Crystal record: Hf4NiGa5 (P4/m)

The starting structure is that of Ti2Ga3 (P4/m), with the Ga on one of its sites replaced by Ni, and Ti replaced by Hf.

VASP relaxed the atoms and the lattice in PBE, with PBE PAW potentials (Ni_pv, Ga_d, Hf_pv), a 520 eV cutoff, Gaussian smearing of 0.1 eV and 4×4×7 k-points along the computed cell's own vectors. The spins are collinear and spin–orbit coupling is left out, so no moment has an orbital part. An atom's moment is the part within a sphere round it, so the atoms' moments needn't add up to the cell's.

Computing times, on virtual CPUs of a shared Intel Xeon server
Method | k-points | Work | Runs | Total CPU time
PBE (VASP) | 4×4×7 | 1 cell of 10 atoms, relaxed | 8 | 7.1 h
A total includes any relaxation, mostly from another method's geometry, and further runs for band edges, spin states, other properties or references, whose cells and meshes can differ.

The PBE formation energy is against the pure elements, each relaxed by the same method, and has no fitted corrections. In a test on known compounds, such values lay typically 0.05 eV per atom from measured enthalpies, and over 0.18 in one case of ten. It doesn't show whether the crystal is stable against other compounds.

The crystal is tetragonal (P4/m). Its 10-atom cell in JSON:
{"lattice_angstrom": [[6.5921, 0.0, 0.0], [0.0, 6.5921, 0.0], [0.0, 0.0, 4.0015]], "species": ["Ni", "Ga", "Ga", "Ga", "Ga", "Ga", "Hf", "Hf", "Hf", "Hf"], "fractional": [[0.5, 0.5, 0.5], [0.4077, 0.7833, 0.0], [0.7833, 0.5923, 0.0], [0.5923, 0.2167, 0.0], [0.2167, 0.4077, 0.0], [0.0, 0.0, 0.0], [0.6932, 0.8815, 0.5], [0.1185, 0.6932, 0.5], [0.8815, 0.3068, 0.5], [0.3068, 0.1185, 0.5]]}

Spin moments in μB, in the same order of atoms:
PBE: 0.00 0.00 0.00 0.00 0.00 0.00 0.00 0.00 0.00 0.00

Net spin moment of the 10-atom cell: PBE gives 0.00 μB
Formation energy: PBE gives −0.382 eV/atom
Volume: PBE gives 17.39 Å³ per atom

In PBE the state given has no atom with a moment of 0.1 μB or more, and no gap or one of under 0.1 eV. Its spins started with sizes of 1.5 μB on Ni. The crystal was first relaxed from a start with parallel spins, and two other patterns of signs were then tried at that geometry. Both ended with much the same moments as the first. An order that wasn't tried may lie lower. The relaxation kept the symmetry of the atoms and their starting spins. Any distortions of under 0.02 Å were then averaged out.